Crystal record: Ba2TaNbO7 (Cm)

Ba2TaNbO7 was modelled from Sr2Nb2O7 (C2/m) by replacing 50% of the Nb by Ta in an ordered pattern, then replacing Sr by Ba.

We optimised the atoms and lattice with plane-wave r2SCAN in our DFT code, keeping the symmetry. We then ran the hybrid HSE06 (VASP) on the result. For comparison we relaxed it with PBEsol (our DFT code).

Computing times, on virtual CPUs of a shared Intel Xeon server
Method | k-points | One run
r2SCAN (our DFT code) | 5×5×5 | 2.6 min on 2 CPUs
PBEsol (our DFT code) | 5×5×5 | 4 min on 1 CPU
r2SCAN (our DFT code, second run) | 5×5×5 | 2.5 min on 1 CPU
HSE06 (VASP) | 3×3×3 | not given
One run is the wall time to compute the 11-atom cell from scratch, at fixed geometry with those k-points, plus any analysis of its bands, orbitals and charges, which differs between methods.

data_Ba2TaNbO7
_symmetry_space_group_name_H-M 'Cm'
_symmetry_Int_Tables_number 8
_cell_length_a 7.98
_cell_length_b 10.531
_cell_length_c 5.463
_cell_angle_alpha 90
_cell_angle_beta 101.57
_cell_angle_gamma 90
loop_
_atom_site_label
_atom_site_fract_x
_atom_site_fract_y
_atom_site_fract_z
O1 0.0013 0 0.5014
O2 0.3863 0 0.7042
O3 0.616 0 0.295
O4 0.24 0.1431 0.23
O5 0.2593 0.3572 0.7691
Ba1 0.4994 0.1968 0.0002
Ta1 0.2229 0 0.4154
Nb1 0.7761 0 0.5853

At 0 K, r2SCAN finds no imaginary vibration at the zone centre.

Property | Method and value
Band gap (eV) | r2SCAN gives 4.76, HSE06 gives 5.78, PBEsol gives 4.29
Formation energy (eV/atom) | r2SCAN gives −3.122, PBEsol gives −2.926
Volume per atom (Å³) | r2SCAN gives 20.45, PBEsol gives 20.03
Mean static permittivity | r2SCAN gives 7.6, PBEsol gives 8.2
Bulk modulus (GPa) | PBEsol gives 55
Harmonic-mean electron mass (m_e) | r2SCAN gives 0.560, PBEsol gives 0.551

In r2SCAN the gap is nearly direct; the valence edge is mainly O p.